Relaxed structures: Bi2Sb2S3Te3

Films of Bi2Sb2S3Te3 with (010) faces were cut to different thicknesses. Each has the bulk's composition, and bare surfaces. Indices refer to the conventional cell of the ordered crystal (Cm). The in-plane lattice was held at the bulk's, and all atoms relaxed.

Bi2Sb2S3Te3 (Cm), relaxed in PBEsol (VASP):
{"group": "Cm", "cell": {"a": 19.9, "b": 4.127, "c": 7.095, "beta": 99.3}, "sites": [["Bi", "2a", 0.4009, 0.5, 0.2755], ["Bi", "2a", 0.404, 0, 0.8126], ["S", "2a", 0.0055, 0, 0.0062], ["S", "2a", 0.1603, 0, 0.3989], ["S", "2a", 0.3253, 0, 0.0902], ["Sb", "2a", 0.0907, 0.5, 0.1992], ["Sb", "2a", 0.1058, 0, 0.7078], ["Te", "2a", 0.0004, 0.5, 0.5026], ["Te", "2a", 0.1942, 0.5, 0.9169], ["Te", "2a", 0.3129, 0.5, 0.5901]]}

The (010) surface of Bi2Sb2S3Te3 (Cm), 4.1 Å film, relaxed in PBEsol (VASP):
20
Lattice="7.0951 -0.002 0 -3.2095 19.6436 0 0 0 15.0685" pbc="T T F"
Te 0.288 19.462 5.227
Bi 0.665 1.777 5.358
S 5.598 3.221 5.429
Sb 3.177 17.773 5.81
Te -1.819 15.911 6.418
Bi 4.375 1.87 7.119
Te 2.003 3.593 7.063
S 0.019 0.053 7.199
S 1.857 16.632 7.503
Sb -0.283 17.918 7.517
S 3.462 6.81 7.566
Sb 1.322 8.096 7.551
S -1.585 9.875 7.87
Bi 2.77 11.692 7.95
Te 0.398 13.415 8.005
Te -0.214 6.089 8.651
Sb 4.782 7.951 9.259
S 3.993 13.043 9.64
Bi -0.94 11.599 9.71
Te 1.893 9.64 9.841

The (010) surface of Bi2Sb2S3Te3 (Cm), 6.2 Å film, relaxed in PBEsol (VASP) (doubtful: the cell's symmetry or starting geometry may have kept it from a lower structure):
30
Lattice="7.0951 -0.002 0 -3.2095 19.6436 0 0 0 17.137" pbc="T T F"
Te 4.509 15.399 5.48
Te 0.216 18.223 6.301
Bi 3.209 12.846 6.387
Te 0.429 14.17 6.422
Sb 2.977 17.559 6.506
Bi 1.053 1.093 6.552
S 5.91 2.215 6.602
Sb 1.085 8.58 6.569
S 3.069 7.381 6.738
S 5.189 10.597 6.68
Bi 4.829 0.83 8.569
Te 2.511 2.746 8.569
Te -0.427 7.116 8.569
Sb 4.363 9.006 8.569
Te 1.865 10.652 8.569
Bi -0.775 12.171 8.569
S 4.139 13.852 8.569
Sb -0.241 16.221 8.569
S 2.333 16.234 8.569
S -2.681 19.133 8.569
S 3.069 7.381 10.399
S 5.91 2.215 10.535
S 5.189 10.597 10.457
Bi 1.053 1.093 10.585
Sb 1.085 8.58 10.568
Sb 2.977 17.559 10.631
Te 0.429 14.17 10.715
Bi 3.209 12.846 10.75
Te 0.216 18.223 10.836
Te 4.509 15.399 11.657

The (010) surface of Bi2Sb2S3Te3 (Cm), 8.3 Å film, relaxed in PBEsol (VASP):
40
Lattice="7.0951 -0.002 0 -3.2095 19.6436 0 0 0 19.2055" pbc="T T F"
S 5.746 1.054 3.833
Bi -2.336 19.599 4.546
Te 2.16 2.421 5.272
Te 0.277 17.82 5.747
Bi 4.637 0.944 6.122
Sb 3.241 16.714 6.235
S 3.138 8.693 6.953
S 3.983 18.995 6.989
Sb 1.004 9.894 7.385
Te -1.841 14.812 7.375
S 5.601 3.537 7.453
Te -0.5 7.606 7.755
Bi 0.787 2.32 8.176
S 2.135 15.946 8.271
Te 2.198 4.861 8.426
S -1.847 11.434 8.545
Sb -0.23 16.822 8.495
Sb 4.451 9.107 8.991
Te 3.307 0.615 9.12
Bi 2.945 13.222 9.45
Bi 4.55 3.4 9.755
Te 1.702 10.437 10.085
Sb 2.846 18.929 10.214
S -0.242 1.612 10.661
Sb 1.375 7 10.71
Te 0.593 14.683 10.779
S 3.74 6.125 10.935
Bi -0.818 12.142 11.03
Te -2.105 17.428 11.451
Sb 2.609 0.073 11.82
Te -0.236 4.99 11.83
S 3.997 13.359 11.753
S 5.587 9.173 12.216
S 1.533 18.515 12.252
Sb 4.846 6.892 12.971
Bi 3.032 10.765 13.084
Te 1.882 7.998 13.458
Te 0.556 12.243 13.934
Bi -0.732 9.777 14.66
S 4.141 10.876 15.373
